BeTlCl3 (C2/m)

The starting structure is a calculated one from the Open Quantum Materials Database.

Method
We optimised the atoms and lattice with plane-wave HSE06, keeping the symmetry. For comparison we relaxed it with r2SCAN, the machine-learned potential PET-OMat-S and r2SCAN+rVV10.

Computing times, on virtual CPUs of a shared AMD EPYC server
Method | k-points | One run
HSE06 | 4×4×5 | 73 s on 2 CPUs
r2SCAN | 4×4×5 | 72 s on 1 CPU
r2SCAN+rVV10 | 4×4×5 | 33 s on 1 CPU
PET-OMat-S | n/a | under 1 s on 1 CPU
One run is the wall time to compute the 10-atom cell from scratch, at fixed geometry with those k-points, plus any analysis of its bands, orbitals and charges, which differs between methods.

Spin-orbit coupling is left out of the properties listed below, though the crystal holds Tl.

Structure
The crystal is monoclinic (C2/m). Its primitive cell in fractional coordinates:
a, b, c = 7.15, 7.15, 5.518 Å; α, β, γ = 93.63°, 93.63°, 76.37°
Be 0.655 0.345 0
Be 0.345 0.655 0
Cl 0.4077 0.4077 0.1955
Cl 0.5923 0.5923 0.8045
Cl 0.8905 0.3335 0.2126
Cl 0.1095 0.6665 0.7874
Cl 0.6665 0.1095 0.7874
Cl 0.3335 0.8905 0.2126
Tl 0.1761 0.1761 0.7772
Tl 0.824 0.824 0.2228

Be has 4 Cl at 1.98 to 2.07 Å; Tl has 5 Cl at 3.23 to 3.42 Å.

Stability
At 0 K, PBEsol in a DFT program finds no imaginary vibration at the zone centre, though PET-OMat-S finds a vibration that is very soft or unstable.

Properties
Property | HSE06 | r2SCAN | PET-OMat-S | r2SCAN+rVV10
Band gap (eV) | 5.23 | 4.55 | n/a | 4.35
Formation energy (eV/atom) | −1.403 | −1.507 | −1.477 | −1.550
Volume per atom (Å³) | 27.32 | 25.24 | 27.69 | 24.00
Bulk modulus (GPa) | n/a | n/a | 7 | n/a
Harmonic-mean electron mass (m_e) | n/a | 0.549 | n/a | 0.517
Harmonic-mean hole mass (m_e) | n/a | 1.70 | n/a | 1.55
Shear modulus (GPa) | n/a | n/a | 3 | n/a